Crystal record: HfTiPt2S8 (P2/m)

HfTiPt2S8 was modelled from HfZrPt2S8 (P2/m; itself made from ZrS2 by substitution) by replacing Zr by Ti.

Method
VASP relaxed the cell in rev-vdW-DF2, with PBE PAW potentials (S, Ti_sv, Hf_pv, Pt), a 500 eV cutoff, Gaussian smearing of 0.1 eV. That geometry also served for the hybrid HSE06+D3(BJ) (VASP) and r2SCAN+D3(BJ) (VASP).

Computing times, on virtual CPUs of a shared Intel Xeon server
Method | k-points | One run
rev-vdW-DF2 (VASP) | 4×9×4 | 2.8 min on 6 CPUs
r2SCAN+D3(BJ) (VASP) | 4×9×4 | 4.4 min on 4 CPUs
rMS-RPBEl (VASP) | 4×9×4 | 4.5 min on 4 CPUs
r2SCANh (VASP) | 2×5×2 | 2.4 min on 16 CPUs
HSE06+D3(BJ) (VASP) | 4×8×4 | 24 min on 16 CPUs
One run is the wall time to compute the 12-atom cell from scratch, at fixed geometry with those k-points, plus any analysis of its bands, orbitals and charges, which differs between methods. HSE06+D3(BJ) (VASP) takes its exact exchange from every second k-point along each axis.

A machine-learned potential finds that this structure, once disturbed, distorts and gains at least 7 meV per atom. The HSE06+D3(BJ) k-mesh misses a band edge, which was reached by a step of 0.14 eV along the rev-vdW-DF2 bands. Spin-orbit coupling is left out of the properties listed below, though the crystal holds Pt. The formation energy's elemental references include the S8 molecule.

Structure
data_HfTiPt2S8
_symmetry_space_group_name_H-M 'P2/m'
_symmetry_Int_Tables_number 10
_cell_length_a 8.003
_cell_length_b 3.55
_cell_length_c 8.307
_cell_angle_alpha 90
_cell_angle_beta 91.55
_cell_angle_gamma 90
loop_
_atom_site_label
_atom_site_fract_x
_atom_site_fract_y
_atom_site_fract_z
S1 0.45 0.5 0.3003
S2 0.2091 0 0.5415
S3 0.7231 0 0.0402
S4 0.0484 0.5 0.2132
Ti1 0 0.5 0.5
Hf1 0.5 0.5 0
Pt1 0.2494 0 0.2535

Properties
Property | rev-vdW-DF2 | HSE06+D3(BJ) | r2SCAN+D3(BJ)
Band gap (eV) | 0.50 | 1.24 | 0.74
Formation energy (eV/atom) | −0.957 | n/a | n/a
Volume per atom (Å³) | 19.66 | n/a | n/a
Harmonic-mean hole mass (m_e) | 0.56 | n/a | 0.58

In rev-vdW-DF2 the valence edge is mainly S p; the conduction edge is mainly Pt d, Ti d and S p. The tight-binding model GFN1-xTB has no result, as it relaxes the crystal to another structure.